Computed properties of Pb3HfSnO7 (I4mm)

This crystal was modelled from Sr3HfTiO7 (I4mm; itself made from Sr3Ti2O7 by substitution) by replacing Ti by Sn, then replacing Sr by Pb.

How was it computed?
Structure relaxed by PBEsol in the program VASP. Also run on that structure: rSCAN (VASP). Relaxed separately: the machine-learned potential MACE-MPA-0.

Computing times, on virtual CPUs of a shared server
Method | k-points | One run
PBEsol (VASP) | 6×6×6 | 4.4 min on 1 CPU
rSCAN (VASP) | 6×6×6 | 6.4 min on 1 CPU
MACE-MPA-0 | n/a | under 1 s on 1 CPU
One run is the wall time to compute the 12-atom cell from scratch, at fixed geometry with those k-points, plus any analysis of its bands, orbitals and charges, which differs between methods.

A machine-learned potential finds that this structure, once disturbed, distorts and gains at least 27 meV per atom. Spin-orbit coupling is left out of the properties listed below, though the crystal holds Pb. In rSCAN, the conduction edge lies off the points of symmetry and was only roughly located, which at times puts the electron mass 10% or more off.

Where are the atoms?
{"space_group": "I4mm (No. 107)", "abc_angstrom": [4.085, 4.085, 21.158], "angles": [90, 90, 90], "sites": [["O", "4b", 0, 0.5, 0.104], ["O", "2a", 0, 0, 0.1978], ["O", "2a", 0, 0, 0.0004], ["O", "4b", 0, 0.5, 0.412], ["O", "2a", 0, 0, 0.8047], ["Sn", "2a", 0, 0, 0.901], ["Pb", "2a", 0, 0, 0.6805], ["Pb", "2a", 0, 0, 0.4872], ["Pb", "2a", 0, 0, 0.3011], ["Hf", "2a", 0, 0, 0.0953]]}

What is known of its stability?
At 0 K, MACE-MPA-0 finds it unstable, with imaginary vibration at the zone centre (down to 96i cm⁻¹).

What does the calculation predict?
Property | PBEsol | MACE-MPA-0 | rSCAN
Band gap (eV) | 2.04 | n/a | 2.43
Formation energy (eV/atom) | −1.876 | −1.937 | n/a
Volume per atom (Å³) | 14.71 | 15.34 | n/a
Harmonic-mean electron mass (m_e) | 0.475 | n/a | 0.497

In PBEsol the gap is nearly direct; the valence edge is mainly O p and Pb s; the conduction edge is mainly Pb p.